Relaxed structures: ZrSnS2Te2

In ZrSnS2Te2, every Zr atom was replaced by Ti, Ge or Mo. Each began in the structure of ZrSnS2Te2, and the atoms and the lattice relaxed within its symmetry.

ZrSnS2Te2 (P-3m1), relaxed in r2SCAN+rVV10 (VASP):
{"group": "P-3m1", "cell": {"a": 3.87, "c": 12.853}, "sites": [["S", "2d", "1/3", "2/3", 0.6056], ["Sn", "1a", 0, 0, 0], ["Te", "2d", "1/3", "2/3", 0.1434], ["Zr", "1b", 0, 0, 0.5]]}

ZrSnS2Te2 (P-3m1), relaxed in rev-vdW-DF2 (VASP):
{"group": "P-3m1", "cell": {"a": 3.846, "c": 12.805}, "sites": [["S", "2d", "1/3", "2/3", 0.6076], ["Sn", "1a", 0, 0, 0], ["Te", "2d", "1/3", "2/3", 0.1483], ["Zr", "1b", 0, 0, 0.5]]}

ZrSnS2Te2 (P-3m1), relaxed in LDA (GPAW):
{"group": "P-3m1", "cell": {"a": 3.768, "c": 12.404}, "sites": [["S", "2d", "1/3", "2/3", 0.6109], ["Sn", "1a", 0, 0, 0], ["Te", "2d", "1/3", "2/3", 0.1506], ["Zr", "1b", 0, 0, 0.5]]}

ZrSnS2Te2 (P-3m1), relaxed in BEEF-vdW (VASP):
{"group": "P-3m1", "cell": {"a": 3.907, "c": 13.758}, "sites": [["S", "2d", "1/3", "2/3", 0.5984], ["Sn", "1a", 0, 0, 0], ["Te", "2d", "1/3", "2/3", 0.1373], ["Zr", "1b", 0, 0, 0.5]]}

TiSnS2Te2 (P-3m1), unstable to distortion according to a learned potential, relaxed in rev-vdW-DF2 (VASP) (doubtful: it relaxed to a cell whose proportions differ from the given one's by over 8%):
{"group": "P-3m1", "cell": {"a": 3.587, "c": 13.129}, "sites": [["S", "2d", "1/3", "2/3", 0.6032], ["Sn", "1a", 0, 0, 0], ["Te", "2d", "1/3", "2/3", 0.1698], ["Ti", "1b", 0, 0, 0.5]]}

TiSnS2Te2 (P-3m1), unstable to distortion according to a learned potential, relaxed in LDA (GPAW) (doubtful: it relaxed to a cell whose proportions differ from the given one's by over 8%):
{"group": "P-3m1", "cell": {"a": 3.51, "c": 12.687}, "sites": [["S", "2d", "1/3", "2/3", 0.6067], ["Sn", "1a", 0, 0, 0], ["Te", "2d", "1/3", "2/3", 0.1721], ["Ti", "1b", 0, 0, 0.5]]}

GeSnS2Te2 (P-3m1), relaxed in r2SCAN+rVV10 (VASP):
{"group": "P-3m1", "cell": {"a": 3.672, "c": 12.778}, "sites": [["Ge", "1b", 0, 0, 0.5], ["S", "2d", "1/3", "2/3", 0.6046], ["Sn", "1a", 0, 0, 0], ["Te", "2d", "1/3", "2/3", 0.1596]]}

GeSnS2Te2 (P-3m1), relaxed in rev-vdW-DF2 (VASP):
{"group": "P-3m1", "cell": {"a": 3.678, "c": 12.545}, "sites": [["Ge", "1b", 0, 0, 0.5], ["S", "2d", "1/3", "2/3", 0.6093], ["Sn", "1a", 0, 0, 0], ["Te", "2d", "1/3", "2/3", 0.168]]}

GeSnS2Te2 (P-3m1), relaxed in LDA (GPAW):
{"group": "P-3m1", "cell": {"a": 3.615, "c": 12.067}, "sites": [["Ge", "1b", 0, 0, 0.5], ["S", "2d", "1/3", "2/3", 0.6126], ["Sn", "1a", 0, 0, 0], ["Te", "2d", "1/3", "2/3", 0.1711]]}

MoSnS2Te2 (P-3m1), unstable to distortion according to a learned potential, relaxed in rev-vdW-DF2 (VASP):
{"group": "P-3m1", "cell": {"a": 3.228, "c": 15.438}, "sites": [["Mo", "1b", 0, 0, 0.5], ["S", "2d", "1/3", "2/3", 0.6015], ["Sn", "1a", 0, 0, 0], ["Te", "2d", "1/3", "2/3", 0.1977]]}

MoSnS2Te2 (P-3m1), unstable to distortion according to a learned potential, relaxed in LDA (GPAW):
{"group": "P-3m1", "cell": {"a": 3.161, "c": 15.021}, "sites": [["Mo", "1b", 0, 0, 0.5], ["S", "2d", "1/3", "2/3", 0.6039], ["Sn", "1a", 0, 0, 0], ["Te", "2d", "1/3", "2/3", 0.1985]]}

MoSnS2Te2 (P-3m1), unstable to distortion according to a learned potential, relaxed in BEEF-vdW (VASP):
{"group": "P-3m1", "cell": {"a": 3.265, "c": 16.026}, "sites": [["Mo", "1b", 0, 0, 0.5], ["S", "2d", "1/3", "2/3", 0.5971], ["Sn", "1a", 0, 0, 0], ["Te", "2d", "1/3", "2/3", 0.1938]]}

MoSnS2Te2 (P-3m1), held on the lattice of ZrSnS2Te2, spin-polarized, relaxed in r2SCAN+rVV10 (VASP):
{"group": "P-3m1", "cell": {"a": 3.87, "c": 12.851}, "sites": [["Mo", "1b", 0, 0, 0.5], ["S", "2d", "1/3", "2/3", 0.5936], ["Sn", "1a", 0, 0, 0], ["Te", "2d", "1/3", "2/3", 0.145]]}

MoSnS2Te2 (P-3m1), held on the lattice of ZrSnS2Te2, spin-polarized, relaxed in rev-vdW-DF2 (VASP):
{"group": "P-3m1", "cell": {"a": 3.846, "c": 12.801}, "sites": [["Mo", "1b", 0, 0, 0.5], ["S", "2d", "1/3", "2/3", 0.5946], ["Sn", "1a", 0, 0, 0], ["Te", "2d", "1/3", "2/3", 0.1504]]}

MoSnS2Te2 (P-3m1), held on the lattice of ZrSnS2Te2, spin-polarized, relaxed in LDA (GPAW):
{"group": "P-3m1", "cell": {"a": 3.768, "c": 12.404}, "sites": [["Mo", "1b", 0, 0, 0.5], ["S", "2d", "1/3", "2/3", 0.5959], ["Sn", "1a", 0, 0, 0], ["Te", "2d", "1/3", "2/3", 0.153]]}
